Computed properties of MnNiPdSe6 (P312)

This crystal was derived from MnPd2O6 (P-31m) by replacing 50% of the Pd by Ni in an ordered pattern, then replacing O by Se.

We optimised the atoms and lattice with plane-wave r2SCAN+rVV10 in our DFT code, keeping the symmetry. We then ran the hybrid HSE06 (our DFT code) on the result. For comparison we relaxed it with rVV10 (our DFT code).

Computing times, on virtual CPUs of a shared AMD EPYC server
Method | k-points | One run
r2SCAN+rVV10 (our DFT code) | 6×6×6 | 96 s on 2 CPUs
rVV10 (our DFT code) | 6×6×6 | 1.8 min on 1 CPU
MS2 (VASP) | 6×6×6 | not given
SCAN+rVV10 (VASP) | 6×6×6 | not given
HSE06 (our DFT code) | 6×6×6 | 2.8 min on 12 CPUs
HISS (our DFT code) | 3×3×3 | 2 min on 2 CPUs
One run is the wall time to compute the 9-atom cell from scratch, at fixed geometry with those k-points, plus any analysis of its bands, orbitals and charges, which differs between methods.

r2SCAN+rVV10 tends to overstate a metal's moments. The formation energy's elemental references include antiferromagnetic fcc Mn. HSE06 tends to make a metal's bands too wide and its moments too large, so a GGA is often nearer to measurement. Bulk MnNiPdSe6 was computed with parallel spins. At its relaxed geometry under rVV10, the lower of two antiparallel starts ends about 15 meV per magnetic atom lower, so the moment, gap and stability given are not the ground state's.

Property | Method and value
Formation energy (eV/atom) | r2SCAN+rVV10 gives −0.430, rVV10 gives −0.303
Spin moment per atom (μB) | r2SCAN+rVV10 gives 0.34, HSE06 gives 0.37, rVV10 gives 0.31
Volume per atom (Å³) | r2SCAN+rVV10 gives 19.72, rVV10 gives 20.39
Bulk modulus (GPa) | rVV10 gives 54

It has no band gap in r2SCAN+rVV10. It has none in HSE06 either. PBEsol+DMFT in the program w2dynamics has no result, as it moved more charge than its fixed density allows.

At 0 K, r2SCAN+rVV10 finds no imaginary vibration at the zone centre.

data_MnNiPdSe6
_symmetry_space_group_name_H-M 'P312'
_symmetry_Int_Tables_number 149
_cell_length_a 6.267
_cell_length_b 6.267
_cell_length_c 5.218
_cell_angle_alpha 90
_cell_angle_beta 90
_cell_angle_gamma 120
loop_
_atom_site_label
_atom_site_fract_x
_atom_site_fract_y
_atom_site_fract_z
Se1 0.014 0.341 0.25
Mn1 0 0 0
Ni1 0.3333 0.6667 0
Pd1 0.6667 0.3333 0